Monoclinic In2Sb2Se3Te3 from first principles

The starting structure is that of Sb2Te3 (R-3m), with 1/2 of the Te replaced by Se and 1/2 of the Sb replaced by In in one ordered arrangement.

How was it computed?
Our DFT code relaxed the cell in r2SCAN+D3(BJ), with our DFT code's soft PAW datasets, plane waves to 500 eV, Gaussian smearing of 0.1 eV. That geometry also served for the hybrid HSE06+D3(BJ) (our DFT code) and MVS (VASP). A copy was also relaxed with rVV10 (our DFT code).

Computing times, on virtual CPUs of a shared AMD EPYC server
Method | k-points | One run
r2SCAN+D3(BJ) (our DFT code) | 7×4×7 | 2 min on 1 CPU
r2SCAN+D3(BJ) (VASP) | 7×4×7 | not given
rVV10 (our DFT code) | 7×4×7 | 2 min on 1 CPU
MVS (VASP) | 7×4×7 | not given
r2SCAN+D4+SOC (our DFT code) | 7×4×7 | 73 s on 6 CPUs
HSE06+D3(BJ) (our DFT code) | 7×4×7 | 58 s on 12 CPUs
One run is the wall time to compute the 10-atom cell from scratch, at fixed geometry with those k-points, plus any analysis of its bands, orbitals and charges, which differs between methods.

HSE06+D3(BJ) tends to make a metal's bands too wide and its moments too large, so a GGA is often nearer to measurement. MVS is the meta-GGA “made very simple”, a forerunner of SCAN. The density of states is a broadened average over interpolated bands, and can be 20% or more from the value at the Fermi level itself.

Where are the atoms?
The crystal is monoclinic, C2/m (No. 12), with a = 19.978 Å, b = 4.134 Å, c = 7.110 Å, β = 96.2°. Its sites are Se 4i (0.8296, 0, 0.107), 2b (0, 1/2, 0); In 4i (0.0930, 0, 0.184); Sb 4i (0.4005, 0, 0.298); Te 4i (0.3240, 0, 0.624), 2c (0, 0, 1/2).

What is known of its stability?
At 0 K, rVV10 finds it unstable, with imaginary vibration at the zone centre (down to 39i cm⁻¹).

What does the calculation predict?
Property | Method and value
Formation energy (eV/atom) | r2SCAN+D3(BJ) gives −0.331, rVV10 gives −0.241
Volume per atom (Å³) | r2SCAN+D3(BJ) gives 29.19, rVV10 gives 30.33
Bulk modulus (GPa) | rVV10 gives 36
Density of states at E_F (states/eV per atom) | r2SCAN+D3(BJ) gives 0.32, HSE06+D3(BJ) gives 0.24, rVV10 gives 0.37, MVS gives 0.19
Shear modulus (GPa) | rVV10 gives 16
Highest phonon at Γ (cm⁻¹) | rVV10 gives 174

It has no band gap in r2SCAN+D3(BJ), and the states at the Fermi level are mainly Te p and Se p. It has none in HSE06+D3(BJ) either.